Relaxed structures: Ga7AlAs8

One point defect at a time was put into Ga7AlAs8: As-on-Ga antisite (site 3 of 7); As vacancy (site 8 of 8). The perfect cell has 48 atoms. Its lattice was held, and the atoms relaxed.

Ga7AlAs8 (Cm), relaxed in PBEsol (VASP):
{"group": "Cm", "cell": {"a": 6.939, "b": 4.006, "c": 26.245, "beta": 95.06}, "sites": [["Al", "2a", 0.3749, 0, 0.1249], ["As", "2a", 0.0312, 0, 0.0937], ["As", "2a", 0.0313, 0.5, 0.5938], ["As", "2a", 0.1562, 0, 0.4689], ["As", "2a", 0.1563, 0.5, 0.9685], ["As", "2a", 0.2813, 0.5, 0.344], ["As", "2a", 0.2813, 0, 0.8436], ["As", "2a", 0.4062, 0, 0.2189], ["As", "2a", 0.4063, 0.5, 0.7187], ["Ga", "2a", 0, 0, 0.9998], ["Ga", "2a", 0.125, 0, 0.3751], ["Ga", "2a", 0.125, 0.5, 0.8748], ["Ga", "2a", 0.25, 0.5, 0.2503], ["Ga", "2a", 0.25, 0, 0.7499], ["Ga", "2a", 0.375, 0.5, 0.625], ["Ga", "2a", 0.5, 0, 0.5]]}

A neutral As-on-Ga antisite (site 3 of 7) in Ga7AlAs8 (Cm), 48-atom cell, spin-polarized, relaxed in PBEsol (VASP):
48
Lattice="-6.0095 3.4696 0 6.0095 3.4696 0 -2.0032 -1.1565 -26.1428" pbc="T T T"
As -4.006 2.313 -23.711
As 0 2.313 -23.711
As 4.007 2.313 -23.73
Al -2.003 1.15 -22.915
Al 2.01 1.16 -22.915
Al -0.005 4.63 -22.915
As -2.004 1.147 -20.457
As 2.011 1.161 -20.458
As -0.008 4.63 -20.457
Ga 0.009 0.005 -19.655
Ga -2.004 3.459 -19.654
Ga 1.993 3.474 -19.654
As 0.096 0.056 -17.212
As -2.003 3.363 -17.21
As 1.91 3.523 -17.21
Ga -4.006 2.313 -16.316
Ga 0.001 2.314 -16.316
As 4.008 2.314 -16.335
As -4.006 2.313 -13.867
As 0 2.313 -13.867
As 4.006 2.313 -13.74
Ga 1.985 1.146 -13.022
Ga -2.003 1.177 -13.023
Ga 0.017 4.616 -13.023
As -2.003 1.165 -10.581
As 1.996 1.153 -10.581
As 0.007 4.622 -10.581
Ga -0.003 -0.002 -9.772
Ga -2.003 3.474 -9.771
Ga 2.007 3.468 -9.771
As -0.003 -0.002 -7.329
As -2.003 3.473 -7.329
As 2.006 3.468 -7.329
Ga -4.007 2.313 -6.525
Ga 0 2.313 -6.525
Ga 4.007 2.313 -6.516
As -4.007 2.313 -4.081
As 0 2.312 -4.081
As 4.007 2.313 -4.074
Ga -2.005 1.158 -3.273
Ga 2.003 1.156 -3.273
Ga 0 4.624 -3.273
As -2.006 1.158 -0.83
As 2.004 1.157 -0.83
As 0 4.623 -0.83
Ga -0.001 -0.001 -0.035
Ga -2.004 3.469 -0.021
Ga 2.002 3.469 -0.021

A neutral As vacancy (site 8 of 8) in Ga7AlAs8 (Cm), 48-atom cell, spin-polarized, relaxed in PBEsol (VASP):
47
Lattice="-6.0095 3.4696 0 6.0095 3.4696 0 -2.0032 -1.1565 -26.1428" pbc="T T T"
As 0.143 2.395 -23.996
As -3.916 2.343 -23.729
As 4.078 2.376 -23.729
Al -1.845 1.248 -23.007
Al 2.046 1.232 -22.973
Al 0.086 4.625 -22.973
As -1.937 1.195 -20.514
As 2.036 1.177 -20.491
As 0.035 4.644 -20.491
Ga 2.051 3.497 -19.675
Ga 0.036 0.02 -19.649
Ga -1.968 3.49 -19.649
As -5.995 3.474 -17.182
As -1.992 3.48 -17.182
As 2.022 3.48 -17.199
Ga 0.013 2.32 -16.359
Ga -3.994 2.316 -16.35
Ga 4.015 2.322 -16.35
As -4.013 2.306 -13.881
As -0.01 2.307 -13.885
As 3.997 2.31 -13.881
Ga 1.992 1.15 -13.051
Ga -0.012 4.62 -13.051
Ga -2.015 1.15 -13.037
As -2.045 1.132 -10.562
As -4.039 4.602 -10.584
As -0.037 4.61 -10.584
Ga -0.033 -0.019 -9.741
Ga -2.036 3.45 -9.741
Ga 1.947 3.437 -9.738
As -6.06 3.428 -7.273
As -2.064 3.446 -7.273
As 1.895 3.407 -7.267
Ga -4.046 2.25 -6.463
Ga 3.932 2.311 -6.463
Ga -0.12 2.244 -6.373
As -4.086 2.212 -4.007
As 3.879 2.294 -4.007
As -0.207 2.193 -3.877
Ga -4.115 4.537 -3.256
Ga -0.131 4.576 -3.256
Ga 3.779 4.495 -2.828
As -3.915 4.655 -0.837
As 0.071 4.69 -0.837
Ga 2.414 3.707 -0.451
Ga 0.03 0.105 -0.04
Ga -1.897 3.443 -0.04
